Crystal record: BaInGaO4 (Imma)

BaInGaO4 was derived from BaIn2O4 (Fd-3m) by replacing 50% of the In by Ga in an ordered pattern.

We optimised the atoms and lattice with plane-wave r2SCAN in VASP, keeping the symmetry. We then ran the hybrid HSE06 (VASP) on the result. For comparison we relaxed it with PBEsol (VASP).

Computing times, on virtual CPUs of a shared Intel Xeon server
Method | k-points | One run
r2SCAN (VASP) | 5×5×5 | 4 min on 4 CPUs
PBEsol (VASP) | 5×5×5 | 4.2 min on 2 CPUs
r2SCAN+D4 (VASP) | 5×5×5 | 4.7 min on 4 CPUs
MS-B86bl (VASP) | 5×5×5 | 2.6 min on 8 CPUs
HSE06 (VASP) | 3×3×3 | 7.9 min on 16 CPUs
DD-RSH-CAM (VASP) | 3×3×3 | 10 min on 16 CPUs
One run is the wall time to compute the 14-atom cell from scratch, at fixed geometry with those k-points, plus any analysis of its bands, orbitals and charges, which differs between methods. One run of DD-RSH-CAM (VASP) leaves out the run for its permittivity.

The crystal is orthorhombic (Imma). Its primitive cell in POSCAR format:
BaInGaO4
1.0
-0.1583 4.663 4.7256
4.663 -0.1583 4.7256
4.5047 4.5047 0
O Ga In Ba
8 2 2 2
Direct
0.9091 0.9091 0.873
0.3409 0.3409 0.377
0.9488 0.3341 0.3586
0.3012 0.9159 0.8914
0.9091 0.9091 0.3087
0.3409 0.3409 0.9413
0.3341 0.9488 0.3586
0.9159 0.3012 0.8914
0.125 0.125 0.125
0.125 0.125 0.625
0.625 0.125 0.125
0.125 0.625 0.125
0.7416 0.7416 0.7584
0.5084 0.5084 0.4916

Property | r2SCAN | HSE06 | PBEsol
Band gap (eV) | 1.90 | 2.90 | 1.37
Formation energy (eV/atom) | −2.132 | n/a | −1.990
Volume per atom (Å³) | 14.66 | n/a | 14.57
Bulk modulus (GPa) | 129 | n/a | 123
Harmonic-mean electron mass (m_e) | 0.302 | n/a | 0.283

In r2SCAN the gap is indirect; the valence edge is mainly O p. The hybrid DD-RSH-CAM in the program VASP disagrees on the band gap, giving 3.92 eV.

At 0 K, PBEsol in the program Quantum ESPRESSO finds no imaginary vibration at the zone centre, though the machine-learned potential MACE-MPA-0 finds it unstable, with imaginary vibration at the zone centre (down to 29i cm⁻¹).